Relaxed structures: SiSn

One point defect at a time was put into SiSn: Si vacancy (site 1 of 5); Si vacancy (site 4 of 5); Sn vacancy (site 3 of 5). The perfect cell has 30 atoms. Its lattice was held, and the atoms relaxed.

SiSn (Imm2), relaxed in r2SCAN:
{"group": "Imm2", "cell": {"a": 4.233, "b": 4.259, "c": 30.12}, "sites": [["Si", "2a", 0, 0, 0.7067], ["Si", "2b", 0, 0.5, 0.0485], ["Si", "2b", 0, 0.5, 0.2482], ["Si", "2b", 0, 0.5, 0.4484], ["Si", "2b", 0, 0.5, 0.8485], ["Sn", "2a", 0, 0, 0.0978], ["Sn", "2a", 0, 0, 0.2984], ["Sn", "2a", 0, 0, 0.4982], ["Sn", "2a", 0, 0, 0.8983], ["Sn", "2b", 0, 0.5, 0.6571]]}

A neutral Si vacancy (site 1 of 5) in SiSn (Imm2), 30-atom cell, relaxed in r2SCAN:
29
Lattice="4.259 4.2329 0 4.259 -8.4658 0 -2.1295 -2.1164 -15.0601" pbc="T T T"
Si 4.255 -6.349 -13.624
Si 0 -2.116 -13.633
Si 4.263 -2.117 -13.624
Sn 2.129 -6.349 -12.116
Sn 6.385 -6.349 -12.121
Sn 2.133 -2.117 -12.121
Sn 2.124 -8.467 -10.294
Sn 2.135 -4.232 -10.294
Sn 2.129 0 -10.283
Si 4.259 -4.233 -8.77
Si -0.014 -0.024 -8.767
Si 4.273 0.024 -8.767
Si 4.293 -6.382 -7.528
Si 4.225 -2.084 -7.528
Si 0 -2.116 -7.44
Sn 2.129 -6.349 -6.086
Sn 2.154 -1.947 -5.865
Sn 2.105 1.947 -5.865
Si 2.127 -4.219 -4.57
Si 6.391 -4.247 -4.57
Sn 0.156 0.021 -3.278
Sn 4.103 -0.021 -3.278
Sn 4.259 -4.233 -3.033
Si 4.259 2.116 -1.715
Si 4.284 -6.403 -1.614
Si 4.234 -2.063 -1.614
Sn 2.101 -2.131 -0.118
Sn 6.388 -2.116 -0.109
Sn 2.158 2.131 -0.118

A neutral Si vacancy (site 1 of 5) in SiSn (Imm2), 30-atom cell, relaxed in PBEsol:
29
Lattice="4.2488 4.2192 0 4.2488 -8.4384 0 -2.1244 -2.1096 -14.9833" pbc="T T T"
Si 4.242 -6.326 -13.561
Si 0 -2.11 -13.571
Si 4.255 -2.112 -13.561
Sn 2.124 -6.329 -12.058
Sn 6.369 -6.328 -12.064
Sn 2.128 -2.111 -12.064
Sn 2.114 -8.437 -10.224
Sn 2.134 -4.22 -10.224
Sn 2.124 0 -10.212
Si 4.249 -4.219 -8.696
Si -0.018 -0.028 -8.702
Si 4.267 0.028 -8.702
Si 4.295 -6.366 -7.47
Si 4.202 -2.072 -7.47
Si 0 -2.11 -7.383
Sn 2.124 -6.329 -6.045
Sn 2.137 -1.862 -5.793
Sn 2.112 1.862 -5.793
Si 6.391 -4.258 -4.55
Si 2.106 -4.181 -4.55
Sn 0.222 0.007 -3.312
Sn 4.026 -0.007 -3.312
Sn 4.249 -4.219 -3.027
Si 4.249 2.11 -1.726
Si 4.278 -6.4 -1.628
Si 4.22 -2.038 -1.628
Sn 2.093 -2.127 -0.135
Sn 6.373 -2.11 -0.133
Sn 2.156 2.127 -0.135

A neutral Si vacancy (site 4 of 5) in SiSn (Imm2), 30-atom cell, relaxed in r2SCAN:
29
Lattice="4.259 4.2329 0 4.259 -8.4658 0 -2.1295 -2.1164 -15.0601" pbc="T T T"
Sn 0.009 -4.111 -14.944
Sn -0.009 -0.122 -14.944
Si 4.319 -6.366 -13.55
Si 4.198 -2.1 -13.55
Sn 1.736 -2.086 -12.452
Sn 2.523 2.086 -12.452
Sn 2.129 -6.349 -12.065
Sn 2.146 -8.615 -10.385
Sn 2.113 -4.084 -10.385
Sn 2.129 0 -10.438
Si 4.259 -4.233 -8.869
Si 0.007 0.005 -8.862
Si 4.252 -0.005 -8.862
Si 4.242 -6.347 -7.603
Si 0 -2.116 -7.598
Si 4.276 -2.119 -7.603
Sn 2.129 -6.349 -6.05
Sn 6.381 -6.345 -6.067
Sn 2.137 -2.121 -6.067
Si 2.134 -4.23 -4.532
Si 6.384 -4.235 -4.532
Si 2.129 0 -4.536
Sn 4.259 -4.233 -3.003
Sn -0.009 -0.019 -3.01
Sn 4.268 0.019 -3.01
Si 4.288 -6.371 -1.494
Si 4.229 -2.094 -1.494
Si 4.259 2.116 -1.433
Sn 6.388 -2.116 -0.043

A neutral Si vacancy (site 4 of 5) in SiSn (Imm2), 30-atom cell, relaxed in PBEsol:
29
Lattice="4.2488 4.2192 0 4.2488 -8.4384 0 -2.1244 -2.1096 -14.9833" pbc="T T T"
Sn 0.015 -4.042 -14.823
Sn -0.015 -0.177 -14.823
Si 4.308 -6.357 -13.48
Si 4.19 -2.081 -13.48
Sn 1.685 -2.07 -12.459
Sn 2.563 2.07 -12.459
Sn 2.124 -6.329 -11.988
Sn 2.124 0 -10.403
Sn 6.389 -4.408 -10.343
Sn 2.108 -4.031 -10.343
Si 4.249 -4.219 -8.83
Si 0.007 -0.001 -8.825
Si 4.242 0.001 -8.825
Si 4.227 -6.329 -7.574
Si 0 -2.11 -7.563
Si 4.27 -2.11 -7.574
Sn 2.124 -6.329 -6.02
Sn 6.361 -6.326 -6.039
Sn 2.137 -2.112 -6.039
Si 2.133 -4.215 -4.505
Si 6.365 -4.223 -4.505
Si 2.124 0 -4.503
Sn 4.249 -4.219 -2.973
Sn -0.015 -0.029 -2.982
Sn 4.264 0.029 -2.982
Si 4.286 -6.355 -1.474
Si 4.211 -2.083 -1.474
Si 4.249 2.11 -1.392
Sn 6.373 -2.11 -0.034
